Relaxed structures: AlP

A uniaxial stress strained AlP along [1-100]. Positive strain is tensile. The atoms and the rest of the lattice relaxed, so that the only stress is the imposed one.

AlP (P63mc), relaxed in PBEsol+D3(BJ) (VASP):
{"group": "P6_3mc", "cell": {"a": 3.831, "c": 6.29}, "sites": [["Al", "2b", "1/3", "2/3", 0.4999], ["P", "2b", "1/3", "2/3", 0.1251]]}

AlP (P63mc), relaxed in BLYP (SIESTA):
{"group": "P6_3mc", "cell": {"a": 3.959, "c": 6.51}, "sites": [["Al", "2b", "1/3", "2/3", 0.4998], ["P", "2b", "1/3", "2/3", 0.1252]]}

AlP (P63mc), -2% uniaxial strain along [1-100], relaxed in PBEsol (our DFT code):
{"group": "Cmc2_1", "cell": {"a": 3.89, "b": 6.554, "c": 6.36}, "sites": [["Al", "4a", 0, 0.334, 0.5009], ["P", "4a", 0, 0.3292, 0.8741]]}

AlP (P63mc), -2% uniaxial strain along [1-100], relaxed in BLYP (SIESTA):
{"group": "Cmc2_1", "cell": {"a": 3.983, "b": 6.719, "c": 6.525}, "sites": [["Al", "4a", 0, 0.3338, 0.5008], ["P", "4a", 0, 0.3301, 0.8742]]}

AlP (P63mc), -1% uniaxial strain along [1-100], relaxed in PBEsol (our DFT code):
{"group": "Cmc2_1", "cell": {"a": 3.875, "b": 6.621, "c": 6.35}, "sites": [["Al", "4a", 0, 0.3337, 0.5005], ["P", "4a", 0, 0.3314, 0.8745]]}

AlP (P63mc), -1% uniaxial strain along [1-100], relaxed in BLYP (SIESTA):
{"group": "Cmc2_1", "cell": {"a": 3.971, "b": 6.788, "c": 6.517}, "sites": [["Al", "4a", 0, 0.3336, 0.5005], ["P", "4a", 0, 0.3317, 0.8745]]}

AlP (P63mc), +1% uniaxial strain along [1-100], relaxed in PBEsol (our DFT code):
{"group": "Cmc2_1", "cell": {"a": 3.848, "b": 6.755, "c": 6.328}, "sites": [["Al", "4a", 0, 0.333, 0.9997], ["P", "4a", 0, 0.3352, 0.3753]]}

AlP (P63mc), +1% uniaxial strain along [1-100], relaxed in BLYP (SIESTA):
{"group": "Cmc2_1", "cell": {"a": 3.948, "b": 6.925, "c": 6.501}, "sites": [["Al", "4a", 0, 0.3331, 0.9999], ["P", "4a", 0, 0.3348, 0.3751]]}

AlP (P63mc), +2% uniaxial strain along [1-100], relaxed in PBEsol (our DFT code):
{"group": "Cmc2_1", "cell": {"a": 3.836, "b": 6.822, "c": 6.316}, "sites": [["Al", "4a", 0, 0.3327, 0.9993], ["P", "4a", 0, 0.3368, 0.3757]]}

AlP (P63mc), +2% uniaxial strain along [1-100], relaxed in PBEsol+D3(BJ) (VASP):
{"group": "Cmc2_1", "cell": {"a": 3.804, "b": 6.768, "c": 6.266}, "sites": [["Al", "4a", 0, 0.3327, 0.9993], ["P", "4a", 0, 0.3372, 0.3757]]}

AlP (P63mc), +2% uniaxial strain along [1-100], relaxed in r2SCAN (our DFT code):
{"group": "Cmc2_1", "cell": {"a": 3.842, "b": 6.831, "c": 6.332}, "sites": [["Al", "4a", 0, 0.3329, 0.9995], ["P", "4a", 0, 0.3365, 0.3755]]}

AlP (P63mc), +2% uniaxial strain along [1-100], relaxed in BLYP (SIESTA):
{"group": "Cmc2_1", "cell": {"a": 3.937, "b": 6.994, "c": 6.492}, "sites": [["Al", "4a", 0, 0.3328, 0.9996], ["P", "4a", 0, 0.3361, 0.3754]]}

AlP (P63mc), +2% uniaxial strain along [1-100], other dimensions held, relaxed in PBEsol (our DFT code):
{"group": "Cmc2_1", "cell": {"a": 3.861, "b": 6.822, "c": 6.339}, "sites": [["Al", "4a", 0, 0.3329, 0.9993], ["P", "4a", 0, 0.3359, 0.3757]]}

AlP (P63mc), +2% uniaxial strain along [1-100], other dimensions held, relaxed in BLYP (SIESTA):
{"group": "Cmc2_1", "cell": {"a": 3.959, "b": 6.994, "c": 6.51}, "sites": [["Al", "4a", 0, 0.3329, 0.9996], ["P", "4a", 0, 0.3355, 0.3754]]}
